GePb2C3 (C2/m)

GePb2C3 was derived from GeSi2C3 (C2/m; itself made from Si by substitution) by replacing Si by Pb.

The geometry is from PBEsol (GPAW, 550 eV cutoff) under symmetry constraints.

Computing times, on virtual CPUs of a shared server
Method | k-points | One run
PBEsol (GPAW) | 10×5×10 | 15 min on 8 CPUs
SCAN (VASP) | 10×5×10 | not given
One run is the wall time to compute the 12-atom cell from scratch, at fixed geometry with those k-points, plus any analysis of its bands, orbitals and charges, which differs between methods.

The cell's proportions changed by 61% as it relaxed. A machine-learned potential finds that this structure, once disturbed, distorts and gains at least 307 meV per atom. The density of states is a broadened average over interpolated bands, and can be 20% or more from the value at the Fermi level itself. The formation energy's elemental references include diamond-cubic C.

The crystal is monoclinic (C2/m). Its primitive cell in extended XYZ format, in Å:
12
Lattice="0 2.7707 0 -4.1944 0 7.0313 11.9663 -1.3854 -2.5099" pbc="T T T"
C 2.875 1.385 1.108
C 9.71 1.385 0.385
C 4.552 1.385 3.854
C 3.22 0 0.667
C -1.939 0 4.136
C 4.897 0 3.414
Pb -0.363 1.385 1.604
Pb 7.764 1.385 -0.916
Pb 0.008 0 5.437
Pb 8.135 0 2.918
Ge 2.196 1.385 3.038
Ge 5.576 0 1.483

Property | PBEsol
Formation energy (eV/atom) | 1.004
Volume per atom (Å³) | 17.00
Density of states within 0.4 eV of E_F (states/eV per atom) | 0.35

It has no band gap in PBEsol, and the states at the Fermi level are mainly Pb p and C p. Local-orbital PBE in the program CP2K disagrees on the volume per atom, giving 18.54 Å³. The machine-learned potential PET-OMAD-S has no result, as it relaxes the crystal to another structure.

In PBEsol it is unstable against its elements.